Relaxed structures: Ag3NO3Se

In Ag3NO3Se, a fraction x of the Se atoms was replaced by S. Every composition used one cell of 16 atoms with 2 of these sites, and the atoms and the lattice relaxed.

Ag3NO3Se (R3c), relaxed in HSE06 (our DFT code):
{"group": "R3c", "cell": {"a": 8.583, "c": 11.812}, "sites": [["Ag", "18b", 0.0709, 0.2583, 0.0041], ["N", "6a", 0, 0, 0.0741], ["O", "18b", 0.0534, 0.2, 0.2722], ["Se", "6a", 0, 0, 0.2196]]}

Ag3NO3Se (R3c), relaxed in AM05 (Quantum ESPRESSO):
{"group": "R3c", "cell": {"a": 8.419, "c": 11.856}, "sites": [["Ag", "18b", 0.0709, 0.2594, 0.0051], ["N", "6a", 0, 0, 0.0711], ["O", "18b", 0.0591, 0.2087, 0.2723], ["Se", "6a", 0, 0, 0.2196]]}

Ag3NO3Se (R3c), relaxed in PBE0+SOC (our DFT code):
{"group": "R3c", "cell": {"a": 8.569, "c": 11.788}, "sites": [["Ag", "18b", 0.0699, 0.2584, 0.004], ["N", "6a", 0, 0, 0.0739], ["O", "18b", 0.0548, 0.2007, 0.2724], ["Se", "6a", 0, 0, 0.2197]]}

Ag6N2O6SeS (R3), relaxed in PBEsol (our DFT code):
{"group": "R3", "cell": {"a": 8.263, "c": 11.678}, "sites": [["Ag", "9b", 0.064, 0.8005, 0.5043], ["Ag", "9b", 0.0758, 0.4878, 0.6738], ["N", "3a", 0, 0, 0.087], ["N", "3a", 0, 0, 0.5675], ["O", "9b", 0.042, 0.1875, 0.268], ["O", "9b", 0.0737, 0.8584, 0.771], ["S", "3a", 0, 0, 0.2223], ["Se", "3a", 0, 0, 0.7175]]}

Ag6N2O6SeS (R3), relaxed in AM05 (Quantum ESPRESSO):
{"group": "R3", "cell": {"a": 8.327, "c": 11.861}, "sites": [["Ag", "9b", 0.0701, 0.8077, 0.5051], ["Ag", "9b", 0.0762, 0.4961, 0.6757], ["N", "3a", 0, 0, 0.088], ["N", "3a", 0, 0, 0.5688], ["O", "9b", 0.0314, 0.1829, 0.2663], ["O", "9b", 0.0643, 0.8522, 0.7693], ["S", "3a", 0, 0, 0.222], ["Se", "3a", 0, 0, 0.7173]]}

Ag6N2O6SeS (R3), relaxed in r2SCAN+rVV10 (our DFT code):
{"group": "R3", "cell": {"a": 8.298, "c": 11.366}, "sites": [["Ag", "9b", 0.0561, 0.7898, 0.5018], ["Ag", "9b", 0.0682, 0.2587, 0.0041], ["N", "3a", 0, 0, 0.0866], ["N", "3a", 0, 0, 0.5656], ["O", "9b", 0.0589, 0.1904, 0.2719], ["O", "9b", 0.0876, 0.8731, 0.7732], ["S", "3a", 0, 0, 0.2234], ["Se", "3a", 0, 0, 0.7169]]}

Ag6N2O6SeS (R3), relaxed in PBE0+SOC (our DFT code):
{"group": "R3", "cell": {"a": 8.485, "c": 11.736}, "sites": [["Ag", "9b", 0.0713, 0.8102, 0.5029], ["Ag", "9b", 0.0768, 0.4916, 0.675], ["N", "3a", 0, 0, 0.0891], ["N", "3a", 0, 0, 0.5709], ["O", "9b", 0.0313, 0.1775, 0.2677], ["O", "9b", 0.0588, 0.8553, 0.7697], ["S", "3a", 0, 0, 0.2222], ["Se", "3a", 0, 0, 0.7172]]}

Ag3NO3S (R3c), relaxed in PBEsol (our DFT code):
{"group": "R3c", "cell": {"a": 8.152, "c": 11.735}, "sites": [["Ag", "18b", 0.0719, 0.4845, 0.6747], ["N", "6a", 0, 0, 0.085], ["O", "18b", 0.0464, 0.1912, 0.2647], ["S", "6a", 0, 0, 0.2195]]}

Ag3NO3S (R3c), relaxed in r2SCAN (our DFT code):
{"group": "R3c", "cell": {"a": 8.247, "c": 11.534}, "sites": [["Ag", "18b", 0.0703, 0.4756, 0.6729], ["N", "6a", 0, 0, 0.0843], ["O", "18b", 0.0573, 0.191, 0.2667], ["S", "6a", 0, 0, 0.2196]]}

Ag3NO3S (R3c), relaxed in AM05 (Quantum ESPRESSO):
{"group": "R3c", "cell": {"a": 8.223, "c": 11.911}, "sites": [["Ag", "18b", 0.0731, 0.4932, 0.6759], ["N", "6a", 0, 0, 0.086], ["O", "18b", 0.035, 0.1863, 0.2632], ["S", "6a", 0, 0, 0.2194]]}

Ag3NO3S (R3c), relaxed in r2SCAN+rVV10 (our DFT code):
{"group": "R3c", "cell": {"a": 8.193, "c": 11.346}, "sites": [["Ag", "18b", 0.0671, 0.2635, 0.0046], ["N", "6a", 0, 0, 0.0831], ["O", "18b", 0.0662, 0.1941, 0.2685], ["S", "6a", 0, 0, 0.2201]]}

Ag3NO3S (R3c), relaxed in PBE0+SOC (our DFT code):
{"group": "R3c", "cell": {"a": 8.395, "c": 11.732}, "sites": [["Ag", "18b", 0.0738, 0.4929, 0.6744], ["N", "6a", 0, 0, 0.0863], ["O", "18b", 0.0325, 0.1796, 0.2646], ["S", "6a", 0, 0, 0.2194]]}
